Relaxed structures: YZrGe

Films of YZrGe with (100) faces were cut to different thicknesses. Each has the bulk's composition, and bare surfaces. Indices refer to the conventional cell of the ordered crystal (P4/nmm). The in-plane lattice was held at the bulk's, and all atoms relaxed.

The (100) surface of YZrGe (P4/nmm), 4.1 Å film, relaxed in r2SCAN:
6
Lattice="4.1936 0 0 0 7.9217 0 0 0 15.0674" pbc="T T F"
Zr 2.097 0.251 6.488
Y 0 5.07 6.482
Ge 0 2.035 6.851
Ge 2.097 5.886 8.217
Y 2.097 2.852 8.585
Zr 0 7.671 8.58

The (100) surface of YZrGe (P4/nmm), 4.1 Å film, relaxed in PBEsol:
6
Lattice="4.1331 0 0 0 7.8555 0 0 0 15.0674" pbc="T T F"
Zr 2.067 0.178 6.481
Y 0 5.034 6.507
Ge 0 2.004 6.825
Ge 2.067 5.852 8.242
Y 2.067 2.821 8.56
Zr 0 7.678 8.587

The (100) surface of YZrGe (P4/nmm), 8.3 Å film, relaxed in r2SCAN:
12
Lattice="4.1936 0 0 0 7.9217 0 0 0 19.2021" pbc="T T F"
Zr 2.097 0.294 6.437
Y 0 5.159 6.54
Ge 0 2.138 6.68
Ge 2.097 5.929 8.384
Zr 0 0.032 8.555
Y 2.097 2.799 8.676
Y 0 5.123 10.526
Zr 2.097 7.89 10.647
Ge 0 1.993 10.818
Ge 2.097 5.784 12.522
Y 2.097 2.763 12.662
Zr 0 7.627 12.765

The (100) surface of YZrGe (P4/nmm), 8.3 Å film, relaxed in PBEsol:
12
Lattice="4.1331 0 0 0 7.8555 0 0 0 19.2021" pbc="T T F"
Zr 2.067 0.262 6.484
Y 0 5.107 6.576
Ge 0 2.112 6.708
Ge 2.067 5.879 8.412
Zr 0 0.023 8.573
Y 2.067 2.786 8.688
Y 0 5.069 10.514
Zr 2.067 7.833 10.629
Ge 0 1.977 10.79
Ge 2.067 5.743 12.494
Y 2.067 2.749 12.626
Zr 0 7.593 12.718

The (100) surface of YZrGe (P4/nmm), 12.4 Å film, relaxed in r2SCAN:
18
Lattice="4.1936 0 0 0 7.9217 0 0 0 23.3368" pbc="T T F"
Zr 2.097 0.293 6.41
Y 0 5.182 6.512
Ge 0 2.127 6.605
Ge 2.097 5.939 8.397
Zr 0 0.042 8.547
Y 2.097 2.827 8.599
Zr 2.097 0.019 10.644
Y 0 5.188 10.576
Ge 0 2.101 10.689
Ge 2.097 5.82 12.648
Zr 0 7.903 12.693
Y 2.097 2.733 12.761
Y 0 5.095 14.737
Zr 2.097 7.879 14.79
Ge 0 1.983 14.94
Ge 2.097 5.794 16.732
Y 2.097 2.739 16.825
Zr 0 7.629 16.927

The (100) surface of YZrGe (P4/nmm), 12.4 Å film, relaxed in PBEsol:
18
Lattice="4.1331 0 0 0 7.8555 0 0 0 23.3368" pbc="T T F"
Zr 2.067 0.263 6.498
Y 0 5.131 6.583
Ge 0 2.108 6.667
Ge 2.067 5.896 8.45
Zr 0 0.041 8.598
Y 2.067 2.817 8.64
Y 0 5.132 10.581
Zr 2.067 0.029 10.657
Ge 0 2.082 10.708
Ge 2.067 5.773 12.629
Zr 0 7.826 12.68
Y 2.067 2.724 12.756
Y 0 5.038 14.696
Zr 2.067 7.815 14.739
Ge 0 1.959 14.886
Ge 2.067 5.748 16.67
Y 2.067 2.724 16.754
Zr 0 7.592 16.839

The (100) surface of YZrGe (P4/nmm), 16.5 Å film, relaxed in r2SCAN:
24
Lattice="4.1936 0 0 0 7.9217 0 0 0 27.4715" pbc="T T F"
Zr 2.097 0.301 6.386
Y 0 5.189 6.49
Ge 0 2.134 6.578
Ge 2.097 5.942 8.376
Zr 0 0.041 8.52
Y 2.097 2.836 8.573
Zr 2.097 0.018 10.622
Ge 0 2.098 10.648
Y 0 5.211 10.562
Y 2.097 2.769 12.707
Ge 2.097 5.837 12.659
Zr 0 7.912 12.692
Zr 2.097 0.009 14.78
Ge 0 2.085 14.813
Y 0 5.153 14.764
Ge 2.097 5.823 16.824
Zr 0 7.904 16.85
Y 2.097 2.711 16.909
Y 0 5.086 18.899
Zr 2.097 7.881 18.951
Ge 0 1.98 19.095
Ge 2.097 5.787 20.894
Y 2.097 2.733 20.982
Zr 0 7.62 21.085

The (100) surface of YZrGe (P4/nmm), 16.5 Å film, relaxed in PBEsol:
24
Lattice="4.1331 0 0 0 7.8555 0 0 0 27.4715" pbc="T T F"
Zr 2.067 0.266 6.505
Y 0 5.137 6.594
Ge 0 2.113 6.672
Ge 2.067 5.9 8.461
Zr 0 0.039 8.603
Y 2.067 2.829 8.641
Y 0 5.154 10.597
Zr 2.067 0.032 10.668
Ge 0 2.085 10.693
Y 2.067 2.762 12.726
Ge 2.067 5.795 12.669
Zr 0 7.848 12.709
Y 0 5.093 14.746
Zr 2.067 0.008 14.763
Ge 0 2.061 14.803
Ge 2.067 5.771 16.779
Zr 0 7.824 16.804
Y 2.067 2.701 16.874
Y 0 5.027 18.83
Zr 2.067 7.817 18.869
Ge 0 1.955 19.011
Ge 2.067 5.743 20.799
Y 2.067 2.719 20.878
Zr 0 7.589 20.967
